Relaxed structures: VSi2

Biaxial strain was applied to VSi2 in the (100) plane. Positive strain is tensile. The atoms and the rest of the lattice relaxed, so that the only stress is the imposed one.

VSi2 (Fddd), relaxed in AM05 (VASP):
{"group": "Fddd", "origin": 2, "cell": {"a": 4.501, "b": 7.893, "c": 8.359}, "sites": [["Si", "16f", 0.125, 0.2868, 0.125], ["V", "8b", 0.125, 0.125, 0.625]]}

VSi2 (Fddd), relaxed in vdW-DF2 (VASP):
{"group": "Fddd", "origin": 2, "cell": {"a": 4.63, "b": 8.309, "c": 8.461}, "sites": [["Si", "16f", 0.125, 0.2827, 0.125], ["V", "8b", 0.125, 0.125, 0.625]]}

VSi2 (Fddd), relaxed in r2SCAN+rVV10 (VASP):
{"group": "Fddd", "origin": 2, "cell": {"a": 4.503, "b": 7.949, "c": 8.361}, "sites": [["Si", "16f", 0.125, 0.2854, 0.125], ["V", "8b", 0.125, 0.125, 0.625]]}

VSi2 (Fddd), -0.5% biaxial strain in the (100) plane, relaxed in r2SCAN (our DFT code):
{"group": "Fddd", "origin": 2, "cell": {"a": 4.515, "b": 7.92, "c": 8.323}, "sites": [["Si", "16f", 0.125, 0.2858, 0.125], ["V", "8b", 0.125, 0.125, 0.625]]}

VSi2 (Fddd), -0.5% biaxial strain in the (100) plane, relaxed in PBEsol (our DFT code):
{"group": "Fddd", "origin": 2, "cell": {"a": 4.515, "b": 7.887, "c": 8.317}, "sites": [["Si", "16f", 0.125, 0.2869, 0.125], ["V", "8b", 0.125, 0.125, 0.625]]}

VSi2 (Fddd), -0.5% biaxial strain in the (100) plane, relaxed in AM05 (VASP):
{"group": "Fddd", "origin": 2, "cell": {"a": 4.509, "b": 7.854, "c": 8.317}, "sites": [["Si", "16f", 0.125, 0.2872, 0.125], ["V", "8b", 0.125, 0.125, 0.625]]}

VSi2 (Fddd), -0.5% biaxial strain in the (100) plane, relaxed in r2SCAN+rVV10 (VASP):
{"group": "Fddd", "origin": 2, "cell": {"a": 4.511, "b": 7.909, "c": 8.319}, "sites": [["Si", "16f", 0.125, 0.2858, 0.125], ["V", "8b", 0.125, 0.125, 0.625]]}

VSi2 (Fddd), -0.5% biaxial strain in the (100) plane, relaxed in HSE06 (our DFT code):
{"group": "Fddd", "origin": 2, "cell": {"a": 4.491, "b": 7.94, "c": 8.278}, "sites": [["Si", "16f", 0.125, 0.2848, 0.125], ["V", "8b", 0.125, 0.125, 0.625]]}

VSi2 (Fddd), -1% biaxial strain in the (100) plane, relaxed in r2SCAN (our DFT code):
{"group": "Fddd", "origin": 2, "cell": {"a": 4.523, "b": 7.88, "c": 8.281}, "sites": [["Si", "16f", 0.125, 0.2863, 0.125], ["V", "8b", 0.125, 0.125, 0.625]]}

VSi2 (Fddd), -1% biaxial strain in the (100) plane, relaxed in PBEsol (our DFT code):
{"group": "Fddd", "origin": 2, "cell": {"a": 4.524, "b": 7.847, "c": 8.276}, "sites": [["Si", "16f", 0.125, 0.2874, 0.125], ["V", "8b", 0.125, 0.125, 0.625]]}

VSi2 (Fddd), -1% biaxial strain in the (100) plane, relaxed in AM05 (VASP):
{"group": "Fddd", "origin": 2, "cell": {"a": 4.517, "b": 7.814, "c": 8.276}, "sites": [["Si", "16f", 0.125, 0.2876, 0.125], ["V", "8b", 0.125, 0.125, 0.625]]}

VSi2 (Fddd), -1% biaxial strain in the (100) plane, relaxed in r2SCAN+rVV10 (VASP):
{"group": "Fddd", "origin": 2, "cell": {"a": 4.519, "b": 7.869, "c": 8.277}, "sites": [["Si", "16f", 0.125, 0.2862, 0.125], ["V", "8b", 0.125, 0.125, 0.625]]}

VSi2 (Fddd), -1% biaxial strain in the (100) plane, relaxed in HSE06 (our DFT code):
{"group": "Fddd", "origin": 2, "cell": {"a": 4.499, "b": 7.9, "c": 8.237}, "sites": [["Si", "16f", 0.125, 0.2853, 0.125], ["V", "8b", 0.125, 0.125, 0.625]]}

VSi2 (Fddd), -1.5% biaxial strain in the (100) plane, relaxed in r2SCAN (our DFT code):
{"group": "Fddd", "origin": 2, "cell": {"a": 4.531, "b": 7.84, "c": 8.239}, "sites": [["Si", "16f", 0.125, 0.2867, 0.125], ["V", "8b", 0.125, 0.125, 0.625]]}

VSi2 (Fddd), -1.5% biaxial strain in the (100) plane, relaxed in PBEsol (our DFT code):
{"group": "Fddd", "origin": 2, "cell": {"a": 4.533, "b": 7.808, "c": 8.234}, "sites": [["Si", "16f", 0.125, 0.2878, 0.125], ["V", "8b", 0.125, 0.125, 0.625]]}

VSi2 (Fddd), -1.5% biaxial strain in the (100) plane, relaxed in AM05 (VASP):
{"group": "Fddd", "origin": 2, "cell": {"a": 4.526, "b": 7.775, "c": 8.234}, "sites": [["Si", "16f", 0.125, 0.288, 0.125], ["V", "8b", 0.125, 0.125, 0.625]]}

VSi2 (Fddd), -1.5% biaxial strain in the (100) plane, relaxed in vdW-DF2 (VASP):
{"group": "Fddd", "origin": 2, "cell": {"a": 4.657, "b": 8.187, "c": 8.334}, "sites": [["Si", "16f", 0.125, 0.2846, 0.125], ["V", "8b", 0.125, 0.125, 0.625]]}

VSi2 (Fddd), -1.5% biaxial strain in the (100) plane, relaxed in r2SCAN+rVV10 (VASP):
{"group": "Fddd", "origin": 2, "cell": {"a": 4.527, "b": 7.83, "c": 8.236}, "sites": [["Si", "16f", 0.125, 0.2867, 0.125], ["V", "8b", 0.125, 0.125, 0.625]]}

VSi2 (Fddd), -1.5% biaxial strain in the (100) plane, relaxed in HSE06 (our DFT code):
{"group": "Fddd", "origin": 2, "cell": {"a": 4.508, "b": 7.86, "c": 8.195}, "sites": [["Si", "16f", 0.125, 0.2859, 0.125], ["V", "8b", 0.125, 0.125, 0.625]]}

VSi2 (Fddd), -1.5% biaxial strain in the (100) plane, other dimensions held, relaxed in r2SCAN (our DFT code):
{"group": "Fddd", "origin": 2, "cell": {"a": 4.508, "b": 7.84, "c": 8.239}, "sites": [["Si", "16f", 0.125, 0.2866, 0.125], ["V", "8b", 0.125, 0.125, 0.625]]}

VSi2 (Fddd), -1.5% biaxial strain in the (100) plane, other dimensions held, relaxed in PBEsol (our DFT code):
{"group": "Fddd", "origin": 2, "cell": {"a": 4.507, "b": 7.808, "c": 8.234}, "sites": [["Si", "16f", 0.125, 0.2876, 0.125], ["V", "8b", 0.125, 0.125, 0.625]]}

VSi2 (Fddd), -1.5% biaxial strain in the (100) plane, other dimensions held, relaxed in AM05 (VASP):
{"group": "Fddd", "origin": 2, "cell": {"a": 4.501, "b": 7.775, "c": 8.234}, "sites": [["Si", "16f", 0.125, 0.2878, 0.125], ["V", "8b", 0.125, 0.125, 0.625]]}

VSi2 (Fddd), -1.5% biaxial strain in the (100) plane, other dimensions held, relaxed in r2SCAN+rVV10 (VASP):
{"group": "Fddd", "origin": 2, "cell": {"a": 4.503, "b": 7.83, "c": 8.236}, "sites": [["Si", "16f", 0.125, 0.2865, 0.125], ["V", "8b", 0.125, 0.125, 0.625]]}

VSi2 (Fddd), -1.5% biaxial strain in the (100) plane, other dimensions held, relaxed in HSE06 (our DFT code):
{"group": "Fddd", "origin": 2, "cell": {"a": 4.483, "b": 7.86, "c": 8.195}, "sites": [["Si", "16f", 0.125, 0.2857, 0.125], ["V", "8b", 0.125, 0.125, 0.625]]}
